Relaxed structures: MgScPd4Ga2

In MgScPd4Ga2, one Pd atom in 16 was replaced by Co, Cu or Ag. All runs used one cell of 32 atoms, in which the atoms and the lattice relaxed.

MgScPd4Ga2 (P4/mmm), relaxed in r2SCAN:
{"group": "P4/mmm", "cell": {"a": 4.472, "c": 6.169}, "sites": [["Ga", "1b", 0, 0, 0.5], ["Ga", "1c", 0.5, 0.5, 0], ["Mg", "1d", 0.5, 0.5, 0.5], ["Pd", "4i", 0, 0.5, 0.2547], ["Sc", "1a", 0, 0, 0]]}

MgScPd4Ga2 (P4/mmm), relaxed in PBEsol:
{"group": "P4/mmm", "cell": {"a": 4.456, "c": 6.111}, "sites": [["Ga", "1b", 0, 0, 0.5], ["Ga", "1c", 0.5, 0.5, 0], ["Mg", "1d", 0.5, 0.5, 0.5], ["Pd", "4i", 0, 0.5, 0.2543], ["Sc", "1a", 0, 0, 0]]}

MgScPd4Ga2 (P4/mmm), relaxed in HSE06:
{"group": "P4/mmm", "cell": {"a": 4.482, "c": 6.19}, "sites": [["Ga", "1b", 0, 0, 0.5], ["Ga", "1c", 0.5, 0.5, 0], ["Mg", "1d", 0.5, 0.5, 0.5], ["Pd", "4i", 0, 0.5, 0.2545], ["Sc", "1a", 0, 0, 0]]}

MgScPd4Ga2 (P4/mmm), relaxed in HSE12:
{"group": "P4/mmm", "cell": {"a": 4.479, "c": 6.184}, "sites": [["Ga", "1b", 0, 0, 0.5], ["Ga", "1c", 0.5, 0.5, 0], ["Mg", "1d", 0.5, 0.5, 0.5], ["Pd", "4i", 0, 0.5, 0.2544], ["Sc", "1a", 0, 0, 0]]}

Co substituting for Pd in MgScPd4Ga2 (P4/mmm), 1 in 16, spin-polarized, relaxed in r2SCAN:
32
Lattice="4.4537 4.4554 6.1729 -4.4537 4.4554 -6.1729 -4.4537 -4.4554 6.1729" pbc="T T T"
Mg -6.666 2.228 -3.082
Mg -2.241 2.228 -3.082
Pd -4.454 2.228 -1.581
Pd -2.237 4.451 -1.576
Sc -4.454 0.026 -0.003
Sc 0 0.01 -0.001
Ga -2.16 2.228 0.042
Sc -4.454 4.429 -0.003
Sc 0 4.445 -0.001
Ga -2.223 6.683 -0.005
Pd -6.678 0.003 1.572
Pd -2.23 0.003 1.572
Pd -4.454 2.228 1.593
Co 0 2.228 1.558
Pd -2.23 4.453 1.572
Pd 0 6.683 1.566
Ga 0 0.075 3.044
Ga 0 4.38 3.044
Ga -4.454 0.001 3.09
Mg -2.202 2.228 3.086
Mg 2.202 2.228 3.086
Ga -4.454 4.454 3.09
Pd -4.454 -2.228 4.586
Pd -2.216 -0.004 4.596
Pd -4.454 2.228 4.599
Pd 0 2.228 4.648
Pd -2.216 4.46 4.596
Pd 2.216 4.46 4.596
Ga -2.293 -2.228 6.215
Ga -2.231 2.228 6.168
Pd -2.224 -0.003 7.745
Pd 0 2.228 7.744

Co substituting for Pd in MgScPd4Ga2 (P4/mmm), 1 in 16, spin-polarized, relaxed in PBEsol:
32
Lattice="4.4531 4.4415 6.0691 -4.4531 4.4415 -6.0691 -4.4531 -4.4415 6.0691" pbc="T T T"
Pd -4.453 2.221 -1.557
Pd -2.235 4.434 -1.544
Sc -4.453 0.023 -0.006
Sc 0 0.052 0.023
Sc -4.453 4.419 -0.006
Sc 0 4.389 0.023
Ga -2.217 6.662 0.001
Ga -2.149 2.221 0.05
Pd -6.678 0.024 1.548
Pd -2.229 0.024 1.548
Co 0 2.221 1.51
Pd -2.229 4.417 1.548
Pd 0 6.662 1.537
Pd -4.453 2.221 1.569
Ga -4.453 0.005 3.04
Ga 0 0.088 2.983
Mg -2.201 2.221 3.035
Mg 2.201 2.221 3.035
Ga -4.453 4.437 3.04
Ga 0 4.353 2.983
Mg -2.218 6.662 3.027
Mg 2.218 6.662 3.027
Pd -4.453 -2.221 4.5
Pd -2.218 -0.008 4.525
Pd -4.453 2.221 4.542
Pd 0 2.221 4.531
Pd -2.218 4.449 4.525
Pd 2.218 4.449 4.525
Ga -2.304 -2.221 6.119
Ga -2.236 2.221 6.07
Pd -2.224 -0.024 7.617
Pd 0 2.221 7.597

Cu substituting for Pd in MgScPd4Ga2 (P4/mmm), 1 in 16, relaxed in r2SCAN:
32
Lattice="4.4472 4.4468 6.2107 -4.4472 4.4468 -6.2107 -4.4472 -4.4468 6.2107" pbc="T T T"
Mg -6.658 2.223 -3.101
Mg -2.236 2.223 -3.101
Pd -4.447 2.223 -1.59
Pd -2.226 4.442 -1.584
Sc -4.447 0.017 -0.001
Sc 0 0.009 0.001
Ga -2.19 2.223 0.021
Sc -4.447 4.43 -0.001
Sc 0 4.438 0.001
Pd -6.666 -0.011 1.578
Pd -2.228 -0.011 1.578
Pd -4.447 2.223 1.596
Cu 0 2.223 1.592
Pd -2.228 4.457 1.578
Pd 0 6.67 1.575
Ga -4.447 0.001 3.106
Ga 0 0.046 3.082
Mg -2.197 2.223 3.098
Mg 2.197 2.223 3.098
Ga -4.447 4.445 3.106
Ga 0 4.4 3.082
Pd -4.447 -2.223 4.61
Pd -2.221 -0.005 4.626
Pd -4.447 2.223 4.633
Pd -2.221 4.452 4.626
Pd 2.221 4.452 4.626
Pd 0 2.223 4.679
Ga -2.257 -2.223 6.232
Ga -2.223 2.223 6.205
Ga 2.223 2.223 6.205
Pd -2.219 0.011 7.789
Pd 0 2.223 7.794

Cu substituting for Pd in MgScPd4Ga2 (P4/mmm), 1 in 16, relaxed in PBEsol:
32
Lattice="4.4268 4.4282 6.1648 -4.4268 4.4282 -6.1648 -4.4268 -4.4282 6.1648" pbc="T T T"
Mg -6.629 2.214 -3.071
Mg -2.225 2.214 -3.071
Pd -4.427 2.214 -1.568
Pd -2.217 4.43 -1.57
Sc -4.427 0.012 0.001
Sc 0 0.005 0.001
Ga -2.185 2.214 0.018
Sc -4.427 4.416 0.001
Sc 0 4.423 0.001
Pd -6.635 -0.018 1.564
Pd -2.219 -0.018 1.564
Pd -4.427 2.214 1.576
Cu 0 2.214 1.559
Pd -2.219 4.446 1.564
Pd 0 6.642 1.567
Ga -4.427 0.001 3.084
Ga 0 0.044 3.06
Mg -2.184 2.214 3.068
Mg 2.184 2.214 3.067
Ga -4.427 4.427 3.084
Ga 0 4.385 3.06
Pd -4.427 -2.214 4.588
Pd -2.21 0.002 4.595
Pd -4.427 2.214 4.595
Pd 0 2.214 4.644
Pd -2.21 4.427 4.595
Pd 2.21 4.427 4.595
Ga -2.242 -2.214 6.183
Ga -2.214 2.214 6.16
Ga 2.214 2.214 6.16
Pd -2.208 0.018 7.729
Pd 0 2.214 7.741

Ag substituting for Pd in MgScPd4Ga2 (P4/mmm), 1 in 16, relaxed in r2SCAN:
32
Lattice="4.4667 4.4767 6.2137 -4.4667 4.4767 -6.2137 -4.4667 -4.4767 6.2137" pbc="T T T"
Mg -6.697 2.238 -3.102
Mg -2.236 2.238 -3.102
Ga -4.467 4.431 -3.085
Pd -4.467 2.238 -1.569
Pd -2.236 4.479 -1.587
Ga -6.673 2.238 -0.029
Ga -2.261 2.238 -0.029
Pd -6.703 -0.015 1.578
Pd -2.23 -0.015 1.578
Pd -4.467 2.238 1.568
Ag 0 2.238 1.623
Pd -2.23 4.492 1.578
Pd 0 6.715 1.573
Ga -4.467 -0.004 3.1
Mg -6.669 2.238 3.121
Mg -2.264 2.238 3.121
Ga 0 4.523 3.128
Pd -4.467 -2.238 4.635
Pd -2.23 0.002 4.626
Pd -4.467 2.238 4.631
Pd -2.23 4.475 4.626
Pd 2.23 4.475 4.626
Pd 0 2.238 4.655
Sc -4.467 0.032 6.186
Sc 0 0.008 6.221
Ga -2.223 2.238 6.215
Ga 2.223 2.238 6.215
Sc -4.467 4.445 6.186
Sc 0 4.469 6.221
Pd -2.237 0.015 7.791
Pd 0 2.238 7.808
Ga 0 0.004 9.314

Ag substituting for Pd in MgScPd4Ga2 (P4/mmm), 1 in 16, relaxed in PBEsol:
32
Lattice="4.4506 4.4599 6.1556 -4.4506 4.4599 -6.1556 -4.4506 -4.4599 6.1556" pbc="T T T"
Mg -6.674 2.23 -3.07
Mg -2.227 2.23 -3.07
Ga -4.451 4.419 -3.058
Pd -4.451 2.23 -1.552
Pd -2.228 4.464 -1.569
Ga -6.648 2.23 -0.025
Ga -2.253 2.23 -0.025
Pd -6.678 -0.018 1.561
Pd -2.224 -0.018 1.561
Pd -4.451 2.23 1.55
Ag 0 2.23 1.594
Pd -2.224 4.478 1.561
Pd 0 6.69 1.56
Ga -4.451 -0.004 3.072
Mg -6.65 2.23 3.087
Mg -2.251 2.23 3.087
Ga 0 4.501 3.098
Pd -4.451 -2.23 4.6
Pd -2.223 0.004 4.587
Pd -4.451 2.23 4.586
Pd 0 2.23 4.609
Pd -2.223 4.456 4.587
Pd 2.223 4.456 4.587
Sc -4.451 0.034 6.13
Sc -4.451 4.426 6.13
Sc 0 0.008 6.163
Ga -2.216 2.23 6.156
Ga 2.216 2.23 6.156
Sc 0 4.452 6.163
Pd -2.227 0.018 7.716
Pd 0 2.23 7.733
Ga 0 0.004 9.227

Ag substituting for Pd in MgScPd4Ga2 (P4/mmm), 1 in 16, relaxed in HSE06:
32
Lattice="4.475 4.4855 6.2436 -4.475 4.4855 -6.2436 -4.475 -4.4855 6.2436" pbc="T T T"
Mg -6.706 2.243 -3.12
Mg -2.244 2.243 -3.12
Ga -4.475 4.436 -3.098
Pd -4.475 2.243 -1.573
Pd -2.24 4.484 -1.593
Sc -4.475 -0.005 0.009
Ga -6.686 2.243 -0.031
Ga -2.264 2.243 -0.031
Pd -6.717 -0.016 1.583
Pd -2.233 -0.016 1.583
Pd -4.475 2.243 1.578
Ag 0 2.243 1.639
Pd -2.233 4.501 1.583
Pd 0 6.728 1.57
Ga -4.475 -0.006 3.113
Mg -6.681 2.243 3.142
Mg -2.269 2.243 3.142
Ga 0 4.535 3.145
Pd -4.475 -2.243 4.644
Pd -2.235 -0.001 4.651
Pd -4.475 2.243 4.653
Pd 0 2.243 4.696
Pd -2.235 4.487 4.651
Pd 2.235 4.487 4.651
Sc -4.475 0.032 6.21
Ga -2.226 2.243 6.245
Ga 2.226 2.243 6.245
Sc -4.475 4.453 6.21
Sc 0 0.005 6.253
Pd -2.242 0.016 7.826
Pd 0 2.243 7.84
Ga 0 0.006 9.357

Ag substituting for Pd in MgScPd4Ga2 (P4/mmm), 1 in 16, relaxed in HSE12:
32
Lattice="4.4691 4.4799 6.2437 -4.4691 4.4799 -6.2437 -4.4691 -4.4799 6.2437" pbc="T T T"
Mg -6.694 2.24 -3.12
Mg -2.244 2.24 -3.12
Ga -4.469 4.43 -3.098
Pd -4.469 2.24 -1.571
Pd -2.237 4.479 -1.592
Sc -4.469 -0.003 0.01
Ga -6.679 2.24 -0.03
Ga -2.259 2.24 -0.03
Pd -6.708 -0.018 1.582
Pd -2.23 -0.018 1.582
Pd -4.469 2.24 1.58
Ag 0 2.24 1.641
Pd -2.23 4.498 1.582
Pd 0 6.72 1.566
Ga -4.469 -0.006 3.113
Mg -6.674 2.24 3.143
Mg -2.265 2.24 3.143
Ga 0 4.53 3.146
Pd -4.469 -2.24 4.637
Pd -2.232 -0.001 4.651
Pd -4.469 2.24 4.651
Pd 0 2.24 4.705
Pd -2.232 4.481 4.651
Pd 2.232 4.481 4.651
Sc -4.469 0.032 6.208
Ga -2.223 2.24 6.245
Ga 2.223 2.24 6.245
Sc -4.469 4.448 6.208
Sc 0 0.003 6.254
Pd -2.239 0.018 7.826
Pd 0 2.24 7.839
Ga 0 0.006 9.357
